Relaxed structures: BiNbO4

In BiNbO4, every Bi atom was replaced by In, Sb or La. Each began in the structure of BiNbO4, and the atoms and the lattice relaxed within its symmetry.

InNbO4 (Cmmm), unstable to distortion according to a learned potential, relaxed in PBEsol (GPAW):
{"group": "Cmmm", "cell": {"a": 6.75, "b": 6.97, "c": 3.128}, "sites": [["In", "2a", 0, 0, 0], ["Nb", "2c", 0, 0.5, 0.5], ["O", "4h", 0.2112, 0, 0.5], ["O", "4i", 0, 0.3188, 0]]}
